Magnetic moments of Li4Mn3O8 (R-3m)

The starting structure is Materials Project mp-771777.

VASP relaxed the atoms and the lattice in PBE+U, with PBE PAW potentials (Li_sv, O, Mn_pv), a 520 eV cutoff, Gaussian smearing of 0.05 eV, U = 3.9 eV on Mn d and 5×5×5 k-points along the computed cell's own vectors. r2SCAN was run once at that geometry, with no U, from the same starting spins. The spins are collinear and spin–orbit coupling is left out, so no moment has an orbital part. An atom's moment is the part within a sphere round it, so the atoms' moments needn't add up to the cell's. In a test, such moments on V to Ni lay typically 0.2 to 0.4 μB from measured ordered moments. In a test, a search of spin orders like the one below ended with antiparallel spins for three in four known antiferromagnets, and with parallel ones for seven in eight ferromagnets.

Computing times, on virtual CPUs of a shared Intel Xeon server
Method | k-points | Work | Runs | Total CPU time
PBE+U (VASP) | 5×5×5 | 1 cell of 15 atoms, relaxed | 3 | 17 min
r2SCAN (VASP) | 5×5×5 | 1 cell of 15 atoms, fixed geometry | 1 | 12 min
A total includes any relaxation, mostly from another method's geometry, and further runs for band edges, spin states, other properties or references, whose cells and meshes can differ.

The PBE+U formation energy is against the pure elements, each relaxed by the same method but with no U on Mn. It includes the fitted corrections of Wang et al. (2021) that the Materials Project uses: −0.687 eV for each O and −1.668 eV for each Mn. In a test on known compounds, such values lay typically 0.05 eV per atom from measured enthalpies, and over 0.18 in one case of ten. It doesn't show whether the crystal is stable against other compounds.

The crystal is trigonal, R-3m (No. 166, hexagonal axes), with a = 5.739 Å, c = 15.191 Å. These and the sites are of the conventional cell, and the computed one has 15 atoms.

Element | Site | Position | Spin moment in PBE+U (μB) | Spin moment in r2SCAN (μB)
Li | 3a | 0, 0, 0 | 0.00 | 0.00
Li | 6c | 0, 0, 0.3589 | 0.00 | 0.00
Li | 3b | 0, 0, 1/2 | 0.00 | 0.00
O | 6c | 0, 0, 0.2333 | −0.09 | −0.02
O | 18h | 0.1584, 0.3167, 0.0972 | −0.05 | 0.02
Mn | 9d | 0, 1/2, 1/2 | 3.12 | 2.90

Net spin moment of the 15-atom cell: PBE+U gives 9.00 μB, r2SCAN gives 9.00 μB
Formation energy: PBE+U gives −2.099 eV/atom
Volume: PBE+U gives 9.63 Å³ per atom

In PBE+U the state given has parallel spins, and a gap at the computed k-points. Its spins started with sizes of 5 μB on Mn. The crystal was first relaxed from a start with parallel spins, and one other pattern of signs was then tried at that geometry. The first state is the one given. The other had antiparallel spins that don't cancel, with a net moment of 3.00 μB for this cell, and lay 21 meV per atom of Mn above it. An order that wasn't tried may lie lower. The relaxation kept the symmetry of the atoms and their starting spins. Any distortions of under 0.02 Å were then averaged out.